Computed properties of BaGe2O5 (C2/c)

BaGe2O5 was derived from CaGe2O5 (C2/c) by replacing Ca by Ba.

How was it computed?
HSE06: hybrid DFT (our DFT code), gave the structure
r2SCAN: meta-GGA DFT (our DFT code), relaxed for itself
SevenNet-0: machine-learned potential, relaxed for itself

Computing times, on virtual CPUs of a shared AMD EPYC server
Method | k-points | One run
HSE06 (our DFT code) | 5×5×4 | 1.8 min on 4 CPUs
r2SCAN (our DFT code) | 5×5×4 | 66 s on 1 CPU
r2SCAN (our DFT code, second run) | 5×5×4 | 43 s on 1 CPU
DD-RSH-CAM (VASP) | 3×3×2 | not given
HSE06+BSE (VASP) | 5×5×4 | not given
SevenNet-0 | n/a | under 1 s on 1 CPU
One run is the wall time to compute the 16-atom cell from scratch, at fixed geometry with those k-points, plus any analysis of its bands, orbitals and charges, which differs between methods. One run of DD-RSH-CAM (VASP) leaves out the run for its permittivity. The time of a method with +BSE in its name includes its semilocal bands and screening, but not the run whose gap it borrows.

A machine-learned potential finds that this structure, once disturbed, distorts and gains at least 14 meV per atom.

What does the calculation predict?
Property | HSE06 | r2SCAN | SevenNet-0
Band gap (eV) | 4.02 | 2.91 | n/a
Formation energy (eV/atom) | −2.030 | −2.163 | −2.007
Volume per atom (Å³) | 12.92 | 12.95 | 13.54
Harmonic-mean electron mass (m_e) | n/a | 0.350 | n/a

In HSE06 the gap is nearly direct. The hybrid DD-RSH-CAM in the program VASP disagrees on the band gap, giving 5.71 eV. rMGGAC in the program VASP has no result, as it failed a test of convergence. Excitons were added by the Bethe-Salpeter equation (HSE06+BSE, in VASP), on r2SCAN bands moved rigidly to the gap of HSE06. The equation's k-mesh and limited bands can put its refractive index 5% off, or 10% near the absorption edge. HSE06's gap is often 1 to 3 eV too narrow in a wide-gap crystal, and about 1 eV in a thin film, which puts the excitons too low by as much, and an index up to 15% too high. In HSE06+BSE, the mean refractive index at 589 nm is 1.98.

What is known of its stability?
At 0 K, HSE06 finds no imaginary vibration at the zone centre, though PBEsol in our DFT code finds it unstable against strain.

Where are the atoms?
The crystal is monoclinic (C2/c). Its primitive cell in fractional coordinates:
a, b, c = 5.778, 5.778, 6.983 Å; α, β, γ = 103.42°, 103.42°, 106.08°
O 0.9427 0.0573 0.75
O 0.0573 0.9427 0.25
O 0.9058 0.2824 0.0995
O 0.0942 0.7176 0.9005
O 0.7176 0.0942 0.4005
O 0.2824 0.9058 0.5995
O 0.7826 0.612 0.4158
O 0.2174 0.388 0.5842
O 0.388 0.2174 0.0842
O 0.612 0.7826 0.9158
Ba 0.6594 0.3406 0.75
Ba 0.3406 0.6594 0.25
Ge 0 0 0.5
Ge 0 0 0
Ge 0.2997 0.7003 0.75
Ge 0.7003 0.2997 0.25